Magnetic moments of Er3Fe13C2 (P6/mmm)

The starting structure is that of La3Ni13B2 (Cmmm), with La replaced by Er, Ni replaced by Fe, and B replaced by C.

Method
VASP relaxed the atoms and the lattice in PBE, with PBE PAW potentials (C, Fe_pv, Er_3), a 520 eV cutoff, Gaussian smearing of 0.1 eV and 6×6×3 k-points along the computed cell's own vectors. The spins are collinear and spin–orbit coupling is left out, so no moment has an orbital part. An atom's moment is the part within a sphere round it, so the atoms' moments needn't add up to the cell's. In a test, such moments on V to Ni lay typically 0.2 to 0.4 μB from measured ordered moments. In a test, a search of spin orders like the one below ended with antiparallel spins for three in four known antiferromagnets, and with parallel ones for seven in eight ferromagnets.

Computing times, on virtual CPUs of a shared Intel Xeon server
Method | k-points | Work | Runs | Total CPU time
PBE (VASP) | 6×6×3 | 1 cell of 18 atoms, relaxed | 5 | 10 h
A total includes any relaxation, mostly from another method's geometry, and further runs for band edges, spin states, other properties or references, whose cells and meshes can differ.

The 4f electrons of Er are frozen in the core, as in Er³⁺, so no computed moment includes theirs. By Hund's rules the free ion has 9 μB, from spin and orbit together, and a crystal's field can lower that. The PBE formation energy is against the pure elements, each relaxed by the same method, and has no fitted corrections. In a test on known compounds, such values lay typically 0.05 eV per atom from measured enthalpies, and over 0.18 in one case of ten. It doesn't show whether the crystal is stable against other compounds.

Structure
The crystal is hexagonal, P6/mmm (No. 191), with a = 5.021 Å, c = 10.734 Å. These and the sites are of the conventional cell, and the computed one has 18 atoms.

Element | Site | Position | Spin moment in PBE, without the 4f electrons of Er (μB)
C | 2c | 1/3, 2/3, 0 | −0.07
Fe | 3g | 0, 1/2, 1/2 | 2.20
Fe | 4h | 1/3, 2/3, 0.3146 | 2.39
Fe | 6i | 0, 1/2, 0.1275 | 1.61
Er | 1a | 0, 0, 0 | −0.35
Er | 2e | 0, 0, 0.3208 | −0.41

Results
Property | Method and value
Net spin moment of the 18-atom cell, without the 4f electrons of Er | PBE gives 24.19 μB
Formation energy | PBE gives −0.105 eV/atom
Volume | PBE gives 13.02 Å³ per atom

In PBE the state given has antiparallel spins that don't cancel, and no gap or one of under 0.1 eV. Its spins started with sizes of 3 μB on Fe. The crystal was first relaxed from a start with parallel spins, and two other patterns of signs were then tried at that geometry. The first state is the one given. The nearest other had antiparallel spins that don't cancel, with a net moment of 4.15 μB for this cell, and lay 147 meV per atom of Fe above it. An order that wasn't tried may lie lower. The relaxation kept the symmetry of the atoms and their starting spins. Any distortions of under 0.02 Å were then averaged out. The crystal started in the space group Cmmm and ended in P6/mmm.